Relaxed structures: Ge3Si

In Ge3Si, one Ge atom in 27 (site 9 of 9) was replaced by In or Bi. All runs used one cell of 36 atoms, in which the atoms and the lattice relaxed.

Ge3Si (Cm), relaxed in r2SCAN (VASP):
{"group": "Cm", "cell": {"a": 14.698, "b": 3.943, "c": 9.44, "beta": 105.82}, "sites": [["Ge", "2a", 0.0344, 0.5, 0.133], ["Ge", "2a", 0.0765, 0, 0.59], ["Ge", "2a", 0.1327, 0, 0.206], ["Ge", "2a", 0.2415, 0.5, 0.9209], ["Ge", "2a", 0.2566, 0, 0.0775], ["Ge", "2a", 0.2974, 0.5, 0.5303], ["Ge", "2a", 0.3679, 0.5, 0.7962], ["Ge", "2a", 0.4101, 0, 0.2613], ["Ge", "2a", 0.4675, 0, 0.8659], ["Si", "2a", 0.0906, 0.5, 0.7415], ["Si", "2a", 0.201, 0, 0.466], ["Si", "2a", 0.4238, 0.5, 0.4113]]}

In substituting for Ge (site 9 of 9) in Ge3Si (Cm), 1 in 27, relaxed in r2SCAN (VASP):
36
Lattice="-2.5989 0 9.1363 -7.3991 -5.9312 -0.0079 7.3991 -5.9312 0.0079" pbc="T T T"
Ge 3.623 -7.931 0.715
Ge -3.842 -5.931 0.729
Ge 3.623 -3.931 0.715
Ge 0.168 -9.882 1.222
In 0.138 -5.931 1.205
Ge 0.168 -1.98 1.222
Ge 1.503 -7.979 1.909
Ge -6.001 -5.931 1.875
Ge 1.503 -3.883 1.909
Ge -1.996 -9.873 2.388
Ge -2.108 -5.931 2.44
Ge -1.996 -1.99 2.388
Si -2.234 -7.908 3.778
Si 5.203 -5.931 3.76
Si -2.234 -3.954 3.778
Si 1.772 -7.925 4.261
Si -5.635 -5.931 4.255
Si 1.772 -3.937 4.261
Ge 3.021 -5.931 4.848
Ge -4.392 -7.923 4.864
Ge -4.392 -3.939 4.864
Ge -0.395 -7.913 5.369
Ge -7.801 -5.931 5.384
Ge -0.395 -3.95 5.369
Si -0.577 -5.931 6.731
Si -0.584 -9.88 6.775
Si -0.584 -1.982 6.775
Ge -4.025 -7.895 7.261
Ge 3.369 -5.931 7.287
Ge -4.025 -3.968 7.261
Ge -2.718 -5.931 7.803
Ge -2.732 -9.876 7.914
Ge -2.732 -1.987 7.914
Ge -6.206 -7.89 8.405
Ge 1.167 -5.931 8.416
Ge -6.206 -3.972 8.405

In substituting for Ge (site 9 of 9) in Ge3Si (Cm), 1 in 27, relaxed in PBEsol (GPAW):
36
Lattice="-2.5949 0 9.1494 -7.405 -5.9406 -0.0129 7.405 -5.9406 0.0129" pbc="T T T"
Ge 3.625 -7.942 0.716
Ge -3.847 -5.941 0.728
Ge 3.625 -3.939 0.716
Ge 0.17 -9.896 1.222
In 0.14 -5.941 1.209
Ge 0.17 -1.985 1.222
Ge 1.499 -7.983 1.911
Ge -6.008 -5.941 1.876
Ge 1.499 -3.898 1.911
Ge -1.997 -9.888 2.388
Ge -2.103 -5.941 2.436
Ge -1.997 -1.994 2.388
Si -2.232 -7.921 3.782
Si 5.211 -5.941 3.767
Si -2.232 -3.96 3.782
Si 1.778 -7.937 4.27
Si -5.635 -5.941 4.259
Si 1.778 -3.945 4.27
Ge -4.393 -7.935 4.872
Ge 3.028 -5.941 4.859
Ge -4.393 -3.946 4.872
Ge -0.393 -7.926 5.376
Ge -7.805 -5.941 5.387
Ge -0.393 -3.955 5.376
Si -0.57 -5.941 6.74
Si -0.579 -9.896 6.785
Si -0.579 -1.985 6.785
Ge -4.021 -7.906 7.272
Ge 3.379 -5.941 7.301
Ge -4.021 -3.975 7.272
Ge -2.712 -5.941 7.827
Ge -2.729 -9.891 7.926
Ge -2.729 -1.99 7.926
Ge -6.206 -7.902 8.415
Ge 1.173 -5.941 8.43
Ge -6.206 -3.979 8.415

Bi substituting for Ge (site 9 of 9) in Ge3Si (Cm), 1 in 27, relaxed in r2SCAN (VASP):
36
Lattice="-2.5896 0 9.1504 -7.4004 -5.9838 -0.0158 7.4004 -5.9838 0.0158" pbc="T T T"
Ge 3.646 -7.997 0.705
Ge -3.859 -5.984 0.69
Ge 3.646 -3.971 0.705
Ge 0.156 -10.005 1.215
Bi 0.159 -5.984 1.209
Ge 0.156 -1.963 1.215
Ge 1.545 -8.161 1.95
Ge -5.997 -5.984 1.891
Ge 1.545 -3.807 1.95
Ge -1.998 -9.973 2.406
Ge -1.998 -1.994 2.406
Ge -2.215 -5.984 2.503
Si -2.217 -8.011 3.794
Si 5.213 -5.984 3.78
Si -2.217 -3.957 3.794
Si 1.783 -7.985 4.304
Si -5.634 -5.984 4.26
Si 1.783 -3.982 4.304
Ge -4.392 -7.984 4.855
Ge 3.034 -5.984 4.861
Ge -4.392 -3.983 4.855
Ge -0.387 -7.989 5.391
Ge -7.795 -5.984 5.383
Ge -0.387 -3.979 5.391
Si -0.54 -5.984 6.742
Si -0.573 -9.973 6.777
Si -0.573 -1.994 6.777
Ge -4.029 -8.009 7.267
Ge 3.386 -5.984 7.298
Ge -4.029 -3.959 7.267
Ge -2.754 -5.984 7.677
Ge -2.719 -9.976 7.911
Ge -2.719 -1.992 7.911
Ge -6.211 -7.969 8.411
Ge 1.179 -5.984 8.439
Ge -6.211 -3.998 8.411

Bi substituting for Ge (site 9 of 9) in Ge3Si (Cm), 1 in 27, relaxed in PBEsol (GPAW):
36
Lattice="-2.584 0 9.1621 -7.4043 -5.9961 -0.0215 7.4043 -5.9961 0.0215" pbc="T T T"
Ge 3.648 -8.01 0.708
Ge -3.861 -5.996 0.686
Ge 3.648 -3.983 0.708
Ge 0.155 -10.026 1.213
Bi 0.162 -5.996 1.215
Ge 0.155 -1.966 1.213
Ge -6 -5.996 1.891
Ge 1.545 -8.178 1.954
Ge 1.545 -3.814 1.954
Ge -1.999 -9.994 2.408
Ge -1.999 -1.998 2.408
Ge -2.215 -5.996 2.503
Si -2.212 -8.028 3.797
Si 5.222 -5.996 3.788
Si -2.212 -3.965 3.797
Si 1.788 -8 4.314
Si -5.631 -5.996 4.263
Si 1.788 -3.993 4.314
Ge -4.391 -8 4.859
Ge 3.041 -5.996 4.87
Ge -4.391 -3.992 4.859
Ge -0.384 -8.005 5.4
Ge -7.795 -5.996 5.387
Ge -0.384 -3.987 5.4
Si -0.566 -9.994 6.785
Si -0.534 -5.996 6.752
Si -0.566 -1.998 6.785
Ge -4.025 -8.026 7.276
Ge 3.395 -5.996 7.31
Ge -4.025 -3.966 7.276
Ge -2.751 -5.996 7.694
Ge -2.715 -9.998 7.919
Ge -2.715 -1.995 7.919
Ge -6.209 -7.987 8.421
Ge -6.209 -4.005 8.421
Ge 1.188 -5.996 8.451
